Crystal record: CrFe2Ni5 (I4/mmm)

The starting structure is a calculated one from the Alexandria database (agm005843876).

We optimised the atoms and lattice with plane-wave PBEsol in our DFT code, keeping the symmetry. We then ran SCAN+rVV10 (VASP) on the result. For comparison we relaxed it with the machine-learned potential SevenNet-0 and r2SCAN (VASP).

Computing times, on virtual CPUs of a shared AMD EPYC server
Method | k-points | One run
PBEsol (our DFT code) | 10×10×10 | 92 s on 1 CPU
SCAN+rVV10 (VASP) | 10×10×10 | not given
r2SCAN (VASP) | 10×10×10 | not given
SevenNet-0 | n/a | under 1 s on 1 CPU
PBEsol+DMFT (w2dynamics) | 12×12×12 | not given
One run is the wall time to compute the 8-atom cell from scratch, at fixed geometry with those k-points, plus any analysis of its bands, orbitals and charges, which differs between methods. DMFT's k-points and times are for primitive cells, which can have fewer atoms, and one run covers its bands and all the iterations of its loop.

SCAN+rVV10 is the meta-GGA SCAN with nonlocal correlation for dispersion forces. The density of states is a broadened average over interpolated bands, and can be 20% or more from the value at the Fermi level itself. Bulk CrFe2Ni5 was computed with parallel spins. At its relaxed geometry under PBEsol, one antiparallel start ends about 35 meV per magnetic atom higher, and no other order was tried. The k-mesh alone can make changes of about 3% in the density of states, so its trend here is hardly resolved.

Property | Method and value
Formation energy (eV/atom) | SevenNet-0 gives −0.035
Spin moment per atom (μB) | SCAN+rVV10 gives 1.40, r2SCAN gives 1.65
Volume per atom (Å³) | SevenNet-0 gives 11.12
Bulk modulus (GPa) | SevenNet-0 gives 157
Density of states at E_F (states/eV per atom) | SCAN+rVV10 gives 0.86, r2SCAN gives 0.70

The hybrid HSE06 in our DFT code has no result, as it relaxes the parent to another structure. The hybrid HISS in our DFT code has no result, as it relaxes the parent to another structure. Dynamical mean-field theory (PBEsol+DMFT in w2dynamics; U = 4.5 eV and J = 0.7 eV on Cr d; U = 6.6 eV and J = 0.82 eV on Fe d; U = 8.5 eV and J = 0.93 eV on Ni d) describes the paramagnet at 600 K. Such results depend on U and J. The paramagnet is a bad metal, in which d electrons of Fe scatter too strongly to form quasiparticles, so it has no mass enhancement. It has unscreened d moments of up to 2.0 μB.

At 0 K, PBEsol finds no imaginary vibration at the zone centre.

{"space_group": "I4/mmm (No. 139)", "abc_angstrom": [4.925, 4.925, 7.087], "angles": [90, 90, 90], "sites": [["Cr", "2a", 0, 0, 0], ["Fe", "4c", 0, 0.5, 0], ["Ni", "2b", 0, 0, 0.5], ["Ni", "8f", 0.25, 0.25, 0.25]]}